Sc4C2TeSe (R3m)

Sc4C2TeSe was modelled from In2CTe (R3m; itself made from InAs by substitution) by making a 2 + 2 superlattice of Te and Se (0001) planes, then replacing In by Sc.

The DFT code relaxed the cell in PBEsol, with the DFT code's soft PAW datasets, plane waves to 420 eV, Gaussian smearing of 0.1 eV. That geometry also served for the hybrid HSE06. A copy was also relaxed with the machine-learned potential PET-OMAD-S.

Computing times, on virtual CPUs of a shared Intel Xeon (Granite Rapids) server
Method | k-points | One run
PBEsol | 4×4×4 | 2.2 min on 1 CPU
r2SCAN+D3(BJ) | 4×4×4 | 90 s on 1 CPU
HSE06 | 2×2×2 | 6.5 min on 1 CPU
PET-OMAD-S | n/a | under 1 s on 1 CPU
One run is the wall time to compute the 16-atom cell from scratch, at fixed geometry with those k-points, plus any analysis of its bands, orbitals and charges, which differs between methods.

Spin-orbit coupling is left out of the properties listed below, though the crystal holds Te. The formation energy's elemental references include diamond-cubic C. In PBEsol, the valence edge lies off the points of symmetry and was only roughly located, which at times puts the hole mass 10% or more off.

The crystal is trigonal, R3m (No. 160, hexagonal axes), with a = 3.779 Å, c = 84.167 Å. Its sites are C 3a (0, 0, 0.0026), 3a (0, 0, 0.2495), 3a (0, 0, 0.4964), 3a (0, 0, 0.7495); Sc 3a (0, 0, 0.3427), 3a (0, 0, 0.5896), 3a (0, 0, 0.8365), 3a (0, 0, 0.0896), 3a (0, 0, 0.7251), 3a (0, 0, 0.9780), 3a (0, 0, 0.2250), 3a (0, 0, 0.4720); Se 3a (0, 0, 0.3754), 3a (0, 0, 0.1223); Te 3a (0, 0, 0.6244), 3a (0, 0, 0.8714).

Property | PBEsol | HSE06 | PET-OMAD-S
Band gap (eV) | 0.37 | 0.98 | n/a
Formation energy (eV/atom) | −0.547 | n/a | −0.542
Volume per atom (Å³) | 21.68 | n/a | 21.64
Harmonic-mean hole mass (m_e) | 0.61 | n/a | n/a

In PBEsol the gap is direct; the valence edge is mainly C p and Sc d; the conduction edge is mainly Sc d. r2SCAN+D3(BJ) in a DFT program disagrees on the formation energy, giving −0.762 eV/atom.

At 0 K, PET-OMAD-S finds a vibration that is very soft or unstable.